Relaxed structures: Hf2TiN2

Films of Hf2TiN2 with (001) faces were cut to different thicknesses. Each has the bulk's composition, and bare surfaces. Indices refer to the conventional cell of the ordered crystal (C2/m). The in-plane lattice was held at the bulk's, and all atoms relaxed.

The (001) surface of Hf2TiN2 (C2/m), 5.6 Å film, relaxed in r2SCAN:
10
Lattice="4.6158 0 0 -2.3079 5.0241 0 0 0 17.4926" pbc="T T F"
Ti 2.308 0.134 6.611
N 2.308 1.941 7.227
Hf 0 1.876 7.393
Hf 2.308 3.934 8.136
N 0 3.975 8.175
N 0 0.955 9.317
Hf 2.308 0.996 9.356
Hf 0 3.054 10.1
N 2.308 2.989 10.266
Ti 2.308 4.796 10.882

The (001) surface of Hf2TiN2 (C2/m), 5.6 Å film, relaxed in PBEsol:
10
Lattice="4.5634 0 0 -2.2817 4.9926 0 0 0 17.4926" pbc="T T F"
Ti 2.282 0.114 6.615
N 2.282 1.927 7.217
Hf 0 1.882 7.388
N 0 3.946 8.196
Hf 2.282 3.908 8.157
N 0 0.952 9.297
Hf 2.282 0.991 9.335
Hf 0 3.016 10.104
N 2.282 2.972 10.276
Ti 2.282 4.785 10.877

The (001) surface of Hf2TiN2 (C2/m), 11.3 Å film, relaxed in r2SCAN:
20
Lattice="4.6158 0 0 -2.3079 5.0241 0 0 0 23.1176" pbc="T T F"
Ti 2.308 0.147 6.575
N 2.308 1.905 7.263
Hf 0 1.845 7.351
N 0 3.934 8.159
Hf 2.308 3.887 8.192
N 0 0.961 9.23
Hf 2.308 0.927 9.375
Hf 0 2.953 10.242
N 2.308 2.991 10.152
Ti 2.308 4.925 10.995
Ti 2.308 2.47 12.123
Hf 0 4.442 12.876
N 2.308 4.403 12.965
Hf 0 1.443 13.743
N 2.308 1.41 13.887
Hf 2.308 3.507 14.925
N 0 3.46 14.958
Hf 2.308 0.525 15.766
N 0 0.465 15.855
Ti 0 2.223 16.542

The (001) surface of Hf2TiN2 (C2/m), 11.3 Å film, relaxed in PBEsol:
20
Lattice="4.5634 0 0 -2.2817 4.9926 0 0 0 23.1176" pbc="T T F"
Ti 2.282 0.138 6.585
N 2.282 1.913 7.249
Hf 0 1.879 7.365
N 0 3.941 8.191
Hf 2.282 3.88 8.211
N 0 0.967 9.238
Hf 2.282 0.948 9.349
Hf 0 2.948 10.22
N 2.282 2.998 10.171
Ti 2.282 4.912 11.003
Ti 2.282 2.436 12.115
Hf 0 4.4 12.898
N 2.282 4.35 12.947
Hf 0 1.407 13.768
N 2.282 1.388 13.879
N 0 3.408 14.926
Hf 2.282 3.468 14.907
Hf 2.282 0.477 15.753
N 0 0.442 15.869
Ti 0 2.217 16.532

The (001) surface of Hf2TiN2 (C2/m), 16.9 Å film, relaxed in r2SCAN:
30
Lattice="4.6158 0 0 -2.3079 5.0241 0 0 0 28.7427" pbc="T T F"
Ti 2.308 0.147 6.58
N 2.308 1.9 7.265
Hf 0 1.834 7.355
N 0 3.921 8.151
Hf 2.308 3.884 8.198
N 0 0.947 9.234
Hf 2.308 0.913 9.38
Hf 0 2.931 10.24
N 2.308 2.984 10.156
Ti 2.308 4.905 10.987
Ti 2.308 2.452 12.125
Hf 0 4.435 12.884
N 2.308 4.375 12.962
Hf 0 1.396 13.797
N 2.308 1.396 13.89
N 0 3.44 14.853
Hf 2.308 3.439 14.945
N 0 0.461 15.78
Hf 2.308 0.4 15.859
Ti 0 2.383 16.618
Ti 2.308 4.954 17.756
Hf 2.308 1.904 18.503
N 0 1.852 18.587
Hf 0 3.922 19.363
N 2.308 3.889 19.509
Hf 0 0.951 20.545
N 2.308 0.914 20.591
Hf 2.308 3.001 21.388
N 0 2.936 21.478
Ti 0 4.688 22.163

The (001) surface of Hf2TiN2 (C2/m), 16.9 Å film, relaxed in PBEsol:
30
Lattice="4.5634 0 0 -2.2817 4.9926 0 0 0 28.7427" pbc="T T F"
Ti 2.282 0.159 6.584
N 2.282 1.929 7.247
Hf 0 1.887 7.364
Hf 2.282 3.898 8.213
N 0 3.95 8.181
N 0 0.975 9.24
Hf 2.282 0.959 9.349
Hf 0 2.952 10.212
N 2.282 3.011 10.171
Ti 2.282 4.914 10.996
Ti 2.282 2.444 12.115
N 2.282 4.345 12.947
Hf 0 4.417 12.905
Hf 0 1.386 13.826
N 2.282 1.392 13.885
N 0 3.413 14.858
Hf 2.282 3.419 14.917
Hf 2.282 0.388 15.838
N 0 0.46 15.796
Ti 0 2.36 16.627
Ti 2.282 4.883 17.746
Hf 2.282 1.853 18.531
N 0 1.794 18.572
Hf 0 3.846 19.394
N 2.282 3.83 19.503
Hf 0 0.907 20.53
N 2.282 0.854 20.562
Hf 2.282 2.918 21.379
N 0 2.876 21.496
Ti 0 4.646 22.159

The (001) surface of Hf2TiN2 (C2/m), 22.5 Å film, relaxed in r2SCAN:
40
Lattice="4.6158 0 0 -2.3079 5.0241 0 0 0 34.3677" pbc="T T F"
Ti 2.308 0.12 6.582
N 2.308 1.873 7.269
Hf 0 1.807 7.354
N 0 3.896 8.156
Hf 2.308 3.857 8.196
N 0 0.922 9.234
Hf 2.308 0.891 9.385
Hf 0 2.909 10.244
N 2.308 2.96 10.156
Ti 2.308 4.882 10.989
Ti 2.308 2.435 12.132
Hf 0 4.414 12.886
N 2.308 4.354 12.964
Hf 0 1.377 13.796
N 2.308 1.373 13.889
N 0 3.419 14.857
Hf 2.308 3.419 14.951
N 0 0.45 15.781
Hf 2.308 0.375 15.862
Ti 0 2.362 16.609
Ti 2.308 4.938 17.758
Hf 2.308 1.901 18.505
N 0 1.826 18.586
Hf 0 3.881 19.417
N 2.308 3.881 19.51
N 2.308 0.903 20.479
Hf 0 0.898 20.572
N 0 2.946 21.404
Hf 2.308 2.886 21.482
Ti 0 4.865 22.236
Ti 0 2.418 23.379
Hf 2.308 4.391 24.123
N 0 4.34 24.211
Hf 2.308 1.385 24.983
N 0 1.354 25.133
Hf 0 3.443 26.171
N 2.308 3.404 26.212
Hf 0 0.469 27.013
N 2.308 0.402 27.099
Ti 2.308 2.156 27.786

The (001) surface of Hf2TiN2 (C2/m), 22.5 Å film, relaxed in PBEsol:
40
Lattice="4.5634 0 0 -2.2817 4.9926 0 0 0 34.3677" pbc="T T F"
Ti 2.282 0.158 6.581
N 2.282 1.928 7.246
Hf 0 1.885 7.359
Hf 2.282 3.896 8.208
N 0 3.95 8.18
N 0 0.976 9.236
Hf 2.282 0.961 9.348
Hf 0 2.955 10.211
N 2.282 3.012 10.167
Ti 2.282 4.915 10.994
Ti 2.282 2.449 12.115
N 2.282 4.348 12.944
Hf 0 4.417 12.901
Hf 0 1.391 13.824
N 2.282 1.392 13.88
N 0 3.415 14.859
Hf 2.282 3.424 14.915
Hf 2.282 0.388 15.834
N 0 0.469 15.794
Ti 0 2.361 16.62
Ti 2.282 4.893 17.747
Hf 2.282 1.874 18.534
N 0 1.792 18.573
Hf 0 3.83 19.453
N 2.282 3.839 19.508
Hf 0 0.87 20.544
N 2.282 0.87 20.488
N 0 2.906 21.424
Hf 2.282 2.837 21.466
Ti 0 4.805 22.253
Ti 0 2.339 23.373
N 0 4.243 24.201
Hf 2.282 4.3 24.156
Hf 2.282 1.3 25.02
N 0 1.286 25.132
N 2.282 3.304 26.188
Hf 0 3.358 26.16
Hf 0 0.376 27.009
N 2.282 0.333 27.122
Ti 2.282 2.104 27.787
